Relaxed structures: MoCrMnAl

In MoCrMnAl, a fraction x of the Cr atoms was replaced by W. Every composition used one cell of 16 atoms with 4 of these sites, and the atoms and the lattice relaxed.

MoCrMnAl (F-43m), spin-polarized, relaxed in PBEsol (VASP):
{"group": "F-43m", "cell": {"a": 5.891}, "sites": [["Al", "4b", 0, 0, 0.5], ["Cr", "4d", 0.25, 0.25, 0.75], ["Mn", "4c", 0.25, 0.25, 0.25], ["Mo", "4a", 0, 0, 0]]}

MoCrMnAl (F-43m), spin-polarized, relaxed in LDA (our DFT code):
{"group": "F-43m", "cell": {"a": 5.835}, "sites": [["Al", "4b", 0, 0, 0.5], ["Cr", "4d", 0.25, 0.25, 0.75], ["Mn", "4c", 0.25, 0.25, 0.25], ["Mo", "4a", 0, 0, 0]]}

MoCrMnAl (F-43m), spin-polarized, relaxed in r2SCAN (our DFT code) (doubtful):
{"group": "F-43m", "cell": {"a": 5.943}, "sites": [["Al", "4b", 0, 0, 0.5], ["Cr", "4d", 0.25, 0.25, 0.75], ["Mn", "4c", 0.25, 0.25, 0.25], ["Mo", "4a", 0, 0, 0]]}

Mo4Cr3WMn4Al4 (P-43m), spin-polarized, relaxed in LDA (our DFT code):
{"group": "P-43m", "cell": {"a": 5.884}, "sites": [["Al", "4e", 0.2545, 0.2545, 0.7455], ["Cr", "3c", 0, 0.5, 0.5], ["Mn", "1b", 0.5, 0.5, 0.5], ["Mn", "3d", 0, 0, 0.5], ["Mo", "4e", 0.2544, 0.2544, 0.2544], ["W", "1a", 0, 0, 0]]}

Mo2CrWMn2Al2 (P-4m2), spin-polarized, relaxed in PBEsol (VASP):
{"group": "P-4m2", "cell": {"a": 4.227, "c": 6.027}, "sites": [["Al", "2g", 0, 0.5, 0.7407], ["Cr", "1d", 0, 0, 0.5], ["Mn", "1a", 0, 0, 0], ["Mn", "1c", 0.5, 0.5, 0.5], ["Mo", "2g", 0, 0.5, 0.2587], ["W", "1b", 0.5, 0.5, 0]]}

Mo2CrWMn2Al2 (P-4m2), spin-polarized, relaxed in LDA (our DFT code) (doubtful):
{"group": "P-4m2", "cell": {"a": 4.174, "c": 5.984}, "sites": [["Al", "2g", 0, 0.5, 0.7399], ["Cr", "1d", 0, 0, 0.5], ["Mn", "1a", 0, 0, 0], ["Mn", "1c", 0.5, 0.5, 0.5], ["Mo", "2g", 0, 0.5, 0.2627], ["W", "1b", 0.5, 0.5, 0]]}

Mo2CrWMn2Al2 (P-4m2), spin-polarized, relaxed in r2SCAN (our DFT code) (doubtful):
{"group": "P-4m2", "cell": {"a": 4.35, "c": 6.207}, "sites": [["Al", "2g", 0, 0.5, 0.7435], ["Cr", "1d", 0, 0, 0.5], ["Mn", "1a", 0, 0, 0], ["Mn", "1c", 0.5, 0.5, 0.5], ["Mo", "2g", 0, 0.5, 0.2519], ["W", "1b", 0.5, 0.5, 0]]}

Mo4CrW3Mn4Al4 (P-43m), spin-polarized, not the ground state, relaxed in r2SCAN (our DFT code) (doubtful):
{"group": "P-43m", "cell": {"a": 6.203}, "sites": [["Al", "4e", 0.2529, 0.2529, 0.2529], ["Cr", "1b", 0.5, 0.5, 0.5], ["Mn", "1a", 0, 0, 0], ["Mn", "3c", 0, 0.5, 0.5], ["Mo", "4e", 0.2507, 0.2507, 0.7493], ["W", "3d", 0, 0, 0.5]]}

MoWMnAl (F-43m), spin-polarized, relaxed in PBEsol (VASP):
{"group": "F-43m", "cell": {"a": 6.096}, "sites": [["Al", "4b", 0, 0, 0.5], ["Mn", "4c", 0.25, 0.25, 0.25], ["Mo", "4a", 0, 0, 0], ["W", "4d", 0.25, 0.25, 0.75]]}

MoWMnAl (F-43m), spin-polarized, relaxed in LDA (our DFT code) (doubtful):
{"group": "F-43m", "cell": {"a": 6.022}, "sites": [["Al", "4b", 0, 0, 0.5], ["Mn", "4c", 0.25, 0.25, 0.25], ["Mo", "4a", 0, 0, 0], ["W", "4d", 0.25, 0.25, 0.75]]}

MoWMnAl (F-43m), spin-polarized, relaxed in r2SCAN (our DFT code) (doubtful):
{"group": "F-43m", "cell": {"a": 6.229}, "sites": [["Al", "4b", 0, 0, 0.5], ["Mn", "4c", 0.25, 0.25, 0.25], ["Mo", "4a", 0, 0, 0], ["W", "4d", 0.25, 0.25, 0.75]]}
